Relaxed structures: Pt2Sn3

The amount of Fe in Pt2Sn3 was varied, by putting it in place of one Pt atom in cells of 30 and 10 atoms. In each cell the atoms and the lattice relaxed.

Fe substituting for Pt in Pt2Sn3 (P63/mmc), 8.33% Fe, spin-polarized, relaxed in PBEsol:
{"group": "P31m", "cell": {"a": 7.512, "c": 12.961}, "sites": [["Fe", "1a", 0, 0, 0.8511], ["Pt", "1a", 0, 0, 0.6523], ["Pt", "2b", "1/3", "2/3", 0.644], ["Pt", "2b", "1/3", "2/3", 0.8575], ["Pt", "3c", 0, 0.3329, 0.143], ["Pt", "3c", 0, 0.3336, 0.3564], ["Sn", "1a", 0, 0, 0.0644], ["Sn", "1a", 0, 0, 0.4301], ["Sn", "2b", "1/3", "2/3", 0.0687], ["Sn", "2b", "1/3", "2/3", 0.4296], ["Sn", "3c", 0, 0.3205, 0.9256], ["Sn", "3c", 0, 0.3314, 0.5729], ["Sn", "3c", 0, 0.6671, 0.249], ["Sn", "3c", 0, 0.6681, 0.754]]}

Fe substituting for Pt in Pt2Sn3 (P63/mmc), 8.33% Fe, spin-polarized, relaxed in r2SCAN:
{"group": "P31m", "cell": {"a": 7.56, "c": 13.031}, "sites": [["Fe", "1a", 0, 0, 0.8502], ["Pt", "1a", 0, 0, 0.6518], ["Pt", "2b", "1/3", "2/3", 0.6424], ["Pt", "2b", "1/3", "2/3", 0.8578], ["Pt", "3c", 0, 0.6663, 0.143], ["Pt", "3c", 0, 0.6665, 0.3572], ["Sn", "1a", 0, 0, 0.0664], ["Sn", "1a", 0, 0, 0.4298], ["Sn", "2b", "1/3", "2/3", 0.0699], ["Sn", "2b", "1/3", "2/3", 0.4293], ["Sn", "3c", 0, 0.3332, 0.2495], ["Sn", "3c", 0, 0.3361, 0.7514], ["Sn", "3c", 0, 0.6692, 0.5724], ["Sn", "3c", 0, 0.6735, 0.9275]]}

Fe substituting for Pt in Pt2Sn3 (P63/mmc), 8.33% Fe, spin-polarized, relaxed in HSE06 (doubtful):
{"group": "P31m", "cell": {"a": 7.549, "c": 13.007}, "sites": [["Fe", "1a", 0, 0, 0.149], ["Pt", "1a", 0, 0, 0.3478], ["Pt", "2b", "1/3", "2/3", 0.1426], ["Pt", "2b", "1/3", "2/3", 0.3583], ["Pt", "3c", 0, 0.3335, 0.6426], ["Pt", "3c", 0, 0.3338, 0.8565], ["Sn", "1a", 0, 0, 0.5704], ["Sn", "1a", 0, 0, 0.9326], ["Sn", "2b", "1/3", "2/3", 0.5706], ["Sn", "2b", "1/3", "2/3", 0.9296], ["Sn", "3c", 0, 0.3295, 0.0713], ["Sn", "3c", 0, 0.33, 0.428], ["Sn", "3c", 0, 0.6607, 0.2511], ["Sn", "3c", 0, 0.6667, 0.7499]]}

Fe substituting for Pt in Pt2Sn3 (P63/mmc), 25% Fe, spin-polarized, relaxed in PBEsol:
10
Lattice="4.2866 0 0 -2.1433 3.7123 0 0 0 12.9575" pbc="T T T"
Sn 2.143 1.237 1.036
Fe 0 2.475 1.897
Sn 0 0 3.078
Pt 0 2.475 4.489
Sn 2.143 1.237 5.497
Sn 0 2.475 7.357
Pt 2.143 1.237 8.34
Sn 0 0 9.765
Pt 2.143 1.237 11.117
Sn 0 2.475 12.21

Fe substituting for Pt in Pt2Sn3 (P63/mmc), 25% Fe, spin-polarized, relaxed in r2SCAN (doubtful):
10
Lattice="4.356 0 0 -2.178 3.7724 0 0 0 12.979" pbc="T T T"
Sn 2.178 1.257 0.965
Fe 0 2.515 1.918
Sn 0 0 3.206
Pt 0 2.515 4.539
Sn 2.178 1.257 5.528
Sn 0 2.515 7.385
Pt 2.178 1.257 8.338
Sn 0 0 9.751
Pt 2.178 1.257 11.123
Sn 0 2.515 12.141

Fe substituting for Pt in Pt2Sn3 (P63/mmc), 25% Fe, spin-polarized, relaxed in HSE06 (doubtful):
10
Lattice="4.3743 0 0 -2.1872 3.7883 0 0 0 12.9658" pbc="T T T"
Sn 2.187 1.263 0.906
Fe 0 2.526 1.934
Sn 0 0 3.326
Pt 0 2.526 4.554
Sn 2.187 1.263 5.539
Sn 0 2.526 7.385
Pt 2.187 1.263 8.311
Sn 0 0 9.716
Pt 2.187 1.263 11.078
Sn 0 2.526 12.081
